Computed properties of Zr6PtZn (Pm-3)

This crystal was modelled from Ta6NiZn (Pm-3; itself made from Zr3Au by substitution) by replacing Ta by Zr, then replacing Ni by Pt.

We optimised the atoms and lattice with plane-wave PBEsol in GPAW, keeping the symmetry. For comparison we relaxed it with the machine-learned potential SevenNet-0.

Computing times, on virtual CPUs of a shared server
Method | k-points | One run
PBEsol (GPAW) | 7×7×7 | 4.1 min on 4 CPUs
r2SCAN (VASP) | 7×7×7 | not given
SevenNet-0 | n/a | under 1 s on 1 CPU
One run is the wall time to compute the 8-atom cell from scratch, at fixed geometry with those k-points, plus any analysis of its bands, orbitals and charges, which differs between methods.

The density of states is a broadened average over interpolated bands, and can be 20% or more from the value at the Fermi level itself.

The crystal is cubic (Pm-3). Its primitive cell in POSCAR format:
Zr6PtZn
1.0
3.1166 4.4075 0
3.1166 -2.2038 3.817
3.1166 -2.2038 -3.817
Pt Zn Zr
1 1 6
Direct
0.5 0.5 0.5
0 0 0
0.5 0.2523 0
0.5 0.7477 0
0.2523 0 0.5
0.7477 0 0.5
0 0.5 0.2523
0 0.5 0.7477

Property | Method and value
Formation energy (eV/atom) | PBEsol gives −0.360, SevenNet-0 gives −0.282
Volume per atom (Å³) | PBEsol gives 19.66, SevenNet-0 gives 20.51
Bulk modulus (GPa) | SevenNet-0 gives 101
Density of states at E_F (states/eV per atom) | PBEsol gives 1.26

It has no band gap in PBEsol, and the states at the Fermi level are mainly Zr d.

At 0 K, SevenNet-0 finds no imaginary vibration in a supercell of 64 atoms.